Relaxed structures: NbMo2

In NbMo2, every Nb atom was replaced by Ti, Ta or W. Each began in the structure of NbMo2, and the atoms and the lattice relaxed within its symmetry.

TaMo2 (P-3m1), relaxed in PBE (GPAW):
{"group": "P-3m1", "cell": {"a": 4.511, "c": 2.81}, "sites": [["Mo", "2d", "1/3", "2/3", 0.3425], ["Ta", "1a", 0, 0, 0]]}

WMo2 (P-3m1), held on the lattice of NbMo2, relaxed in PBE (GPAW):
{"group": "P-3m1", "cell": {"a": 4.515, "c": 2.791}, "sites": [["Mo", "2d", "1/3", "2/3", 0.3347], ["W", "1a", 0, 0, 0]]}
